Relaxed structures: P3N5

A uniaxial stress strained P3N5 along [100]. Positive strain is tensile. The atoms and the rest of the lattice relaxed, so that the only stress is the imposed one.

P3N5 (Imm2), relaxed in SCAN+rVV10 (VASP):
{"group": "Imm2", "cell": {"a": 2.608, "b": 12.846, "c": 4.387}, "sites": [["N", "2b", 0, 0.5, 0.3049], ["N", "4d", 0, 0.1039, 0.2288], ["N", "4d", 0, 0.2238, 0.5864], ["P", "2a", 0, 0, 0.0035], ["P", "4d", 0, 0.3182, 0.8577]]}

P3N5 (Imm2), -1% uniaxial strain along [100], relaxed in r2SCAN (VASP):
{"group": "Imm2", "cell": {"a": 2.585, "b": 12.903, "c": 4.426}, "sites": [["N", "2b", 0, 0.5, 0.3092], ["N", "4d", 0, 0.1037, 0.2316], ["N", "4d", 0, 0.2247, 0.5818], ["P", "2a", 0, 0, 0.0082], ["P", "4d", 0, 0.3176, 0.8551]]}

P3N5 (Imm2), -1% uniaxial strain along [100], relaxed in PBEsol (Quantum ESPRESSO):
{"group": "Imm2", "cell": {"a": 2.595, "b": 12.938, "c": 4.422}, "sites": [["N", "2b", 0, 0.5, 0.3011], ["N", "4d", 0, 0.1038, 0.2296], ["N", "4d", 0, 0.2238, 0.5864], ["P", "2a", 0, 0, 0.0047], ["P", "4d", 0, 0.3182, 0.8584]]}

P3N5 (Imm2), -1% uniaxial strain along [100], relaxed in SCAN+rVV10 (VASP):
{"group": "Imm2", "cell": {"a": 2.582, "b": 12.843, "c": 4.39}, "sites": [["N", "2b", 0, 0.5, 0.3021], ["N", "4d", 0, 0.1037, 0.229], ["N", "4d", 0, 0.2235, 0.5873], ["P", "2a", 0, 0, 0.0032], ["P", "4d", 0, 0.3182, 0.8583]]}

P3N5 (Imm2), -2% uniaxial strain along [100], relaxed in r2SCAN (VASP):
{"group": "Imm2", "cell": {"a": 2.559, "b": 12.906, "c": 4.432}, "sites": [["N", "2b", 0, 0.5, 0.6926], ["N", "4d", 0, 0.1035, 0.7678], ["N", "4d", 0, 0.2247, 0.4182], ["P", "2a", 0, 0, 0.9914], ["P", "4d", 0, 0.3176, 0.1448]]}

P3N5 (Imm2), -2% uniaxial strain along [100], relaxed in PBEsol (Quantum ESPRESSO):
{"group": "Imm2", "cell": {"a": 2.568, "b": 12.944, "c": 4.429}, "sites": [["N", "2b", 0, 0.5, 0.2994], ["N", "4d", 0, 0.1036, 0.2302], ["N", "4d", 0, 0.2238, 0.5863], ["P", "2a", 0, 0, 0.0053], ["P", "4d", 0, 0.3182, 0.8583]]}

P3N5 (Imm2), -2% uniaxial strain along [100], relaxed in SCAN+rVV10 (VASP):
{"group": "Imm2", "cell": {"a": 2.556, "b": 12.852, "c": 4.397}, "sites": [["N", "2b", 0, 0.5, 0.3008], ["N", "4d", 0, 0.1036, 0.2298], ["N", "4d", 0, 0.2235, 0.5869], ["P", "2a", 0, 0, 0.0041], ["P", "4d", 0, 0.3182, 0.858]]}

P3N5 (Imm2), -3% uniaxial strain along [100], relaxed in r2SCAN (VASP):
{"group": "Imm2", "cell": {"a": 2.533, "b": 12.91, "c": 4.438}, "sites": [["N", "2b", 0, 0.5, 0.6944], ["N", "4d", 0, 0.1034, 0.7673], ["N", "4d", 0, 0.2246, 0.4182], ["P", "2a", 0, 0, 0.9909], ["P", "4d", 0, 0.3176, 0.1447]]}

P3N5 (Imm2), -3% uniaxial strain along [100], relaxed in PBEsol (Quantum ESPRESSO):
{"group": "Imm2", "cell": {"a": 2.542, "b": 12.952, "c": 4.436}, "sites": [["N", "2b", 0, 0.5, 0.7023], ["N", "4d", 0, 0.1035, 0.7692], ["N", "4d", 0, 0.2238, 0.4137], ["P", "2a", 0, 0, 0.9942], ["P", "4d", 0, 0.3181, 0.1417]]}

P3N5 (Imm2), -3% uniaxial strain along [100], relaxed in SCAN+rVV10 (VASP):
{"group": "Imm2", "cell": {"a": 2.53, "b": 12.857, "c": 4.403}, "sites": [["N", "2b", 0, 0.5, 0.7008], ["N", "4d", 0, 0.1034, 0.7697], ["N", "4d", 0, 0.2234, 0.4131], ["P", "2a", 0, 0, 0.9954], ["P", "4d", 0, 0.3182, 0.142]]}

P3N5 (Imm2), -3% uniaxial strain along [100], other dimensions held, relaxed in r2SCAN (VASP):
{"group": "Imm2", "cell": {"a": 2.533, "b": 12.9, "c": 4.42}, "sites": [["N", "2b", 0, 0.5, 0.6969], ["N", "4d", 0, 0.1034, 0.7682], ["N", "4d", 0, 0.2241, 0.416], ["P", "2a", 0, 0, 0.9926], ["P", "4d", 0, 0.3178, 0.1438]]}

P3N5 (Imm2), -3% uniaxial strain along [100], other dimensions held, relaxed in PBEsol (Quantum ESPRESSO):
{"group": "Imm2", "cell": {"a": 2.542, "b": 12.931, "c": 4.415}, "sites": [["N", "2b", 0, 0.5, 0.7056], ["N", "4d", 0, 0.1035, 0.7705], ["N", "4d", 0, 0.2231, 0.4109], ["P", "2a", 0, 0, 0.9965], ["P", "4d", 0, 0.3184, 0.1404]]}

P3N5 (Imm2), -3% uniaxial strain along [100], other dimensions held, relaxed in SCAN+rVV10 (VASP):
{"group": "Imm2", "cell": {"a": 2.53, "b": 12.846, "c": 4.387}, "sites": [["N", "2b", 0, 0.5, 0.7031], ["N", "4d", 0, 0.1035, 0.7706], ["N", "4d", 0, 0.223, 0.4112], ["P", "2a", 0, 0, 0.997], ["P", "4d", 0, 0.3184, 0.1409]]}
